Relaxed structures: Sn2PtS4Se2

In Sn2PtS4Se2, a fraction x of the Sn atoms was replaced by Ti. Every composition used one cell of 9 atoms with 2 of these sites, and the atoms and the lattice relaxed.

Sn2PtS4Se2 (Cm), relaxed in rev-vdW-DF2 (VASP):
{"group": "Cm", "cell": {"a": 19.168, "b": 3.708, "c": 5.714, "beta": 90.97}, "sites": [["Pt", "2a", 0.4988, 0.5, 0.9964], ["S", "2a", 0.0476, 0.5, 0.7789], ["S", "2a", 0.2186, 0, 0.7392], ["S", "2a", 0.3972, 0.5, 0.7371], ["S", "2a", 0.4512, 0, 0.2135], ["Se", "2a", 0.1019, 0, 0.2753], ["Se", "2a", 0.2834, 0.5, 0.2742], ["Sn", "2a", 0.1659, 0.5, 0.0094], ["Sn", "2a", 0.3355, 0, 0.9759]]}

Sn2PtS4Se2 (Cm), relaxed in r2SCAN+D3(BJ) (VASP):
{"group": "Cm", "cell": {"a": 18.98, "b": 3.676, "c": 5.842, "beta": 90.78}, "sites": [["Pt", "2a", 0.4988, 0.5, 0.9963], ["S", "2a", 0.0482, 0.5, 0.7837], ["S", "2a", 0.2194, 0, 0.7479], ["S", "2a", 0.3963, 0.5, 0.7474], ["S", "2a", 0.4508, 0, 0.2086], ["Se", "2a", 0.1025, 0, 0.2642], ["Se", "2a", 0.2826, 0.5, 0.2659], ["Sn", "2a", 0.166, 0.5, 0.0065], ["Sn", "2a", 0.3354, 0, 0.9795]]}

TiSnPtS4Se2 (Cm), relaxed in rev-vdW-DF2 (VASP):
{"group": "Cm", "cell": {"a": 18.224, "b": 3.614, "c": 5.739, "beta": 90.08}, "sites": [["Pt", "2a", 0.49, 0.5, 0.9968], ["S", "2a", 0.0433, 0.5, 0.2177], ["S", "2a", 0.2263, 0, 0.2534], ["S", "2a", 0.3873, 0.5, 0.2806], ["S", "2a", 0.4435, 0, 0.754], ["Se", "2a", 0.0986, 0, 0.7217], ["Se", "2a", 0.2909, 0.5, 0.7483], ["Sn", "2a", 0.1694, 0.5, 0.9972], ["Ti", "2a", 0.3507, 0, 0.0303]]}

TiSnPtS4Se2 (Cm), relaxed in r2SCAN+D3(BJ) (VASP):
{"group": "Cm", "cell": {"a": 18.21, "b": 3.596, "c": 5.815, "beta": 90.18}, "sites": [["Pt", "2a", 0.4919, 0.5, 0.9974], ["S", "2a", 0.0447, 0.5, 0.214], ["S", "2a", 0.2252, 0, 0.2481], ["S", "2a", 0.3885, 0.5, 0.2693], ["S", "2a", 0.4439, 0, 0.7634], ["Se", "2a", 0.0995, 0, 0.7313], ["Se", "2a", 0.2892, 0.5, 0.7513], ["Sn", "2a", 0.1693, 0.5, 0.998], ["Ti", "2a", 0.3478, 0, 0.0272]]}

Ti2PtS4Se2 (Cm), relaxed in rev-vdW-DF2 (VASP):
{"group": "Cm", "cell": {"a": 17.579, "b": 3.51, "c": 5.806, "beta": 91.25}, "sites": [["Pt", "2a", 0.4906, 0.5, 0.9967], ["S", "2a", 0.0516, 0.5, 0.2122], ["S", "2a", 0.2219, 0, 0.2515], ["S", "2a", 0.3867, 0.5, 0.2736], ["S", "2a", 0.4408, 0, 0.7504], ["Se", "2a", 0.1062, 0, 0.745], ["Se", "2a", 0.2803, 0.5, 0.7374], ["Ti", "2a", 0.1763, 0.5, 0.0103], ["Ti", "2a", 0.3455, 0, 0.0228]]}
